Computed properties of Ta2FeSi2 (P4/mbm)

Ta2FeSi2 was derived from Ta2RuSi2 (P4/mbm) by replacing Ru by Fe.

Method
VASP relaxed the cell in r2SCAN, with PBE PAW potentials (Si, Fe, Ta_pv), a 450 eV cutoff, Gaussian smearing of 0.1 eV. A copy was also relaxed with PBEsol (GPAW), the machine-learned potential PET-OMat-S and TM (VASP).

Computing times, on virtual CPUs of a shared Intel Xeon server
Method | k-points | One run
r2SCAN (VASP) | 5×5×7 | not given
PBEsol (GPAW) | 5×5×7 | 2.3 min on 2 CPUs
TM (VASP) | 5×5×7 | not given
HSE06 (VASP) | 6×6×8 | not given
PET-OMat-S | n/a | under 1 s on 1 CPU
PBEsol+DMFT (w2dynamics) | 8×6×6 | not given
One run is the wall time to compute the 10-atom cell from scratch, at fixed geometry with those k-points, plus any analysis of its bands, orbitals and charges, which differs between methods. HSE06 (VASP) takes its exact exchange from every second k-point along each axis. DMFT's k-points and times are for primitive cells, which can have fewer atoms, and one run covers its bands and all the iterations of its loop.

The properties listed below are for a state with no moment on Fe. TM is Tao and Mo's meta-GGA, which comes from an expansion of the density matrix.

Structure
The crystal is tetragonal, P4/mbm (No. 127), with a = 5.891 Å, c = 4.061 Å. Its sites are Si 4h (0.142, 0.358, 1/2); Fe 2b (0, 0, 1/2); Ta 4g (0.337, 0.163, 0).

Properties
Property | Method and value
Formation energy (eV/atom) | r2SCAN gives −0.389, PBEsol gives −0.550, PET-OMat-S gives −0.485, TM gives −0.587
Volume per atom (Å³) | r2SCAN gives 14.09, PBEsol gives 14.04, PET-OMat-S gives 14.30, TM gives 13.99
Bulk modulus (GPa) | r2SCAN gives 230, PBEsol gives 229, PET-OMat-S gives 205
Shear modulus (GPa) | r2SCAN gives 129, PBEsol gives 129, PET-OMat-S gives 113
Debye temperature from elasticity (K) | r2SCAN gives 466, PBEsol gives 465, PET-OMat-S gives 437

It has no band gap in r2SCAN. It has none in HSE06 either. The hybrid TPSSh in the program VASP has no result, as it ends with partly filled bands, in which exact exchange at long range can trap a run. Dynamical mean-field theory (PBEsol+DMFT in w2dynamics; U = 6.6 eV and J = 0.82 eV on Fe d) describes the paramagnet at 600 K. Such results depend on U and J. The paramagnet is a Fermi liquid. It has a mass enhancement of 1.1 and no large unscreened d moment.

Stability
At 0 K, PET-OMat-S finds no imaginary vibration in a supercell of 80 atoms.